Trigonal K3V3O8 from first principles

The starting structure is Materials Project mp-18761.

VASP relaxed the atoms and the lattice in PBE+U, with PBE PAW potentials (O, K_sv, V_pv), a 520 eV cutoff, Gaussian smearing of 0.05 eV, U = 3.25 eV on V d and 5×5×2 k-points along the computed cell's own vectors. r2SCAN was run once at that geometry, with no U, from the same starting spins. The spins are collinear and spin–orbit coupling is left out, so no moment has an orbital part. An atom's moment is the part within a sphere round it, so the atoms' moments needn't add up to the cell's. In a test, such moments on V to Ni lay typically 0.2 to 0.4 μB from measured ordered moments. In a test, a search of spin orders like the one below ended with antiparallel spins for three in four known antiferromagnets, and with parallel ones for seven in eight ferromagnets.

Computing times, on virtual CPUs of a shared server
Method | k-points | Work | Runs | Total CPU time
PBE+U (VASP) | 5×5×2 | 1 cell of 28 atoms, relaxed | 8 | 11 h
r2SCAN (VASP) | 5×5×2 | 1 cell of 28 atoms, fixed geometry | 1 | 82 min
A total includes any relaxation, mostly from another method's geometry, and further runs for band edges, spin states, other properties or references, whose cells and meshes can differ.

The PBE+U formation energy is against the pure elements, each relaxed by the same method but with no U on V. It includes the fitted corrections of Wang et al. (2021) that the Materials Project uses: −0.687 eV for each O and −1.700 eV for each V. In a test on known compounds, such values lay typically 0.05 eV per atom from measured enthalpies, and over 0.18 in one case of ten. It doesn't show whether the crystal is stable against other compounds.

The crystal is trigonal (P-3m1). Its 28-atom cell in fractional coordinates:
a, b, c = 5.756, 5.756, 15.113 Å; α, β, γ = 90°, 90°, 120°
O 0.3333 0.6667 0.4811
O 0.6667 0.3333 0.0189
O 0.3332 0.1666 0.17
O 0.8334 0.1666 0.17
O 0.8334 0.6668 0.17
O 0.1666 0.3332 0.33
O 0.1666 0.8334 0.33
O 0.6668 0.8334 0.33
O 0.3333 0.6667 0.9811
O 0.6667 0.3333 0.5189
O 0.3332 0.1666 0.67
O 0.8334 0.1666 0.67
O 0.8334 0.6668 0.67
O 0.1666 0.3332 0.83
O 0.1666 0.8334 0.83
O 0.6668 0.8334 0.83
K 0 0 0
K 0.3333 0.6667 0.1542
K 0.6667 0.3333 0.3458
K 0 0 0.5
K 0.3333 0.6667 0.6542
K 0.6667 0.3333 0.8458
V 0 0 0.25
V 0.3333 0.6667 0.3698
V 0.6667 0.3333 0.1302
V 0 0 0.75
V 0.3333 0.6667 0.8698
V 0.6667 0.3333 0.6302

Spin moments in μB, in the same order of atoms:
PBE+U: 0.00 0.00 −0.01 −0.01 −0.01 −0.01 −0.01 −0.01 0.00 0.00 0.01 0.01 0.01 0.01 0.01 0.01 0.00 0.00 0.00 0.00 0.00 0.00 1.83 0.06 0.06 −1.83 −0.06 −0.06
r2SCAN: 0.01 0.01 −0.03 −0.03 −0.03 −0.03 −0.03 −0.03 −0.01 −0.01 0.03 0.03 0.03 0.03 0.03 0.03 0.00 0.00 0.00 0.00 0.00 0.00 1.76 0.12 0.12 −1.76 −0.12 −0.12

Property | Method and value
Net spin moment of the 28-atom cell | PBE+U gives 0.00 μB, r2SCAN gives 0.00 μB
Formation energy | PBE+U gives −2.438 eV/atom
Volume | PBE+U gives 15.49 Å³ per atom

In PBE+U the state given has antiparallel spins that cancel, and a gap at the computed k-points. Its spins started with sizes of 3 μB on some of the V. The cell was doubled to hold this order. The crystal was first relaxed from a start with parallel spins, and two other patterns of signs were then tried at that geometry. The lower lay 141 meV per atom of V below the first state, so it was relaxed in its turn and is the one given. The first had parallel spins, with a net moment of 4.00 μB for this cell. An order that wasn't tried may lie lower. The relaxation kept the symmetry of the atoms and their starting spins. Any distortions of under 0.02 Å were then averaged out.